Relaxed structures: MnTe5

In MnTe5, every Mn atom was replaced by Fe, Co or Cd. Each began in the structure of MnTe5, and the atoms and the lattice relaxed within its symmetry.

MnTe5 (P2/m), spin-polarized, relaxed in AM05 (VASP):
{"group": "P2/m", "cell": {"a": 4.029, "b": 6.066, "c": 7.605, "beta": 105.27}, "sites": [["Mn", "1a", 0, 0, 0], ["Te", "1b", 0, 0.5, 0], ["Te", "2m", 0.3744, 0, 0.7476], ["Te", "2n", 0.3511, 0.5, 0.6993]]}

MnTe5 (P2/m), spin-polarized, relaxed in MS1 (VASP):
{"group": "P2/m", "cell": {"a": 4.078, "b": 6.107, "c": 7.759, "beta": 104.8}, "sites": [["Mn", "1a", 0, 0, 0], ["Te", "1b", 0, 0.5, 0], ["Te", "2m", 0.3776, 0, 0.7469], ["Te", "2n", 0.3588, 0.5, 0.7085]]}

MnTe5 (P2/m), spin-polarized, relaxed in r2SCAN (our DFT code):
{"group": "P2/m", "cell": {"a": 4.111, "b": 6.157, "c": 7.79, "beta": 105.03}, "sites": [["Mn", "1a", 0, 0, 0], ["Te", "1b", 0, 0.5, 0], ["Te", "2m", 0.3751, 0, 0.7442], ["Te", "2n", 0.3571, 0.5, 0.7082]]}

MnTe5 (P2/m), spin-polarized, relaxed in HSE06 (our DFT code):
{"group": "P2/m", "cell": {"a": 4.127, "b": 6.113, "c": 7.702, "beta": 105.13}, "sites": [["Mn", "1a", 0, 0, 0], ["Te", "1b", 0, 0.5, 0], ["Te", "2m", 0.3729, 0, 0.7368], ["Te", "2n", 0.3585, 0.5, 0.7085]]}

CdTe5 (P2/m), unstable to distortion according to a learned potential, relaxed in AM05 (VASP):
{"group": "P2/m", "cell": {"a": 4.269, "b": 6.151, "c": 7.281, "beta": 106.59}, "sites": [["Cd", "1a", 0, 0, 0], ["Te", "1b", 0, 0.5, 0], ["Te", "2m", 0.3642, 0, 0.7063], ["Te", "2n", 0.3527, 0.5, 0.6921]]}

CdTe5 (P2/m), unstable to distortion according to a learned potential, relaxed in OFR2 (VASP):
{"group": "P2/m", "cell": {"a": 4.258, "b": 6.145, "c": 7.318, "beta": 106.58}, "sites": [["Cd", "1a", 0, 0, 0], ["Te", "1b", 0, 0.5, 0], ["Te", "2m", 0.3616, 0, 0.7075], ["Te", "2n", 0.3515, 0.5, 0.6929]]}

CdTe5 (P2/m), unstable to distortion according to a learned potential, relaxed in MS1 (VASP):
{"group": "P2/m", "cell": {"a": 4.329, "b": 6.163, "c": 7.239, "beta": 106.11}, "sites": [["Cd", "1a", 0, 0, 0], ["Te", "1b", 0, 0.5, 0], ["Te", "2m", 0.3783, 0, 0.7068], ["Te", "2n", 0.3643, 0.5, 0.691]]}

CdTe5 (P2/m), unstable to distortion according to a learned potential, relaxed in r2SCAN (our DFT code):
{"group": "P2/m", "cell": {"a": 4.304, "b": 6.202, "c": 7.491, "beta": 105.93}, "sites": [["Cd", "1a", 0, 0, 0], ["Te", "1b", 0, 0.5, 0], ["Te", "2m", 0.3723, 0, 0.7134], ["Te", "2n", 0.36, 0.5, 0.7014]]}

CdTe5 (P2/m), unstable to distortion according to a learned potential, relaxed in HSE06 (our DFT code):
{"group": "P2/m", "cell": {"a": 4.306, "b": 6.152, "c": 7.408, "beta": 105.88}, "sites": [["Cd", "1a", 0, 0, 0], ["Te", "1b", 0, 0.5, 0], ["Te", "2m", 0.3762, 0, 0.7117], ["Te", "2n", 0.3631, 0.5, 0.7025]]}

CdTe5 (P2/m), held on the lattice of MnTe5, relaxed in PBEsol (our DFT code):
{"group": "P2/m", "cell": {"a": 4.024, "b": 6.059, "c": 7.448, "beta": 105.51}, "sites": [["Cd", "1a", 0, 0, 0], ["Te", "1b", 0, 0.5, 0], ["Te", "2m", 0.3537, 0, 0.7027], ["Te", "2n", 0.3467, 0.5, 0.6872]]}

CdTe5 (P2/m), held on the lattice of MnTe5, relaxed in r2SCAN (our DFT code):
{"group": "P2/m", "cell": {"a": 4.11, "b": 6.157, "c": 7.793, "beta": 105.02}, "sites": [["Cd", "1a", 0, 0, 0], ["Te", "1b", 0, 0.5, 0], ["Te", "2m", 0.361, 0, 0.7164], ["Te", "2n", 0.3558, 0.5, 0.7059]]}

CdTe5 (P2/m), held on the lattice of MnTe5, relaxed in HSE06 (our DFT code):
{"group": "P2/m", "cell": {"a": 4.128, "b": 6.113, "c": 7.695, "beta": 105.16}, "sites": [["Cd", "1a", 0, 0, 0], ["Te", "1b", 0, 0.5, 0], ["Te", "2m", 0.3601, 0, 0.7139], ["Te", "2n", 0.3572, 0.5, 0.7065]]}
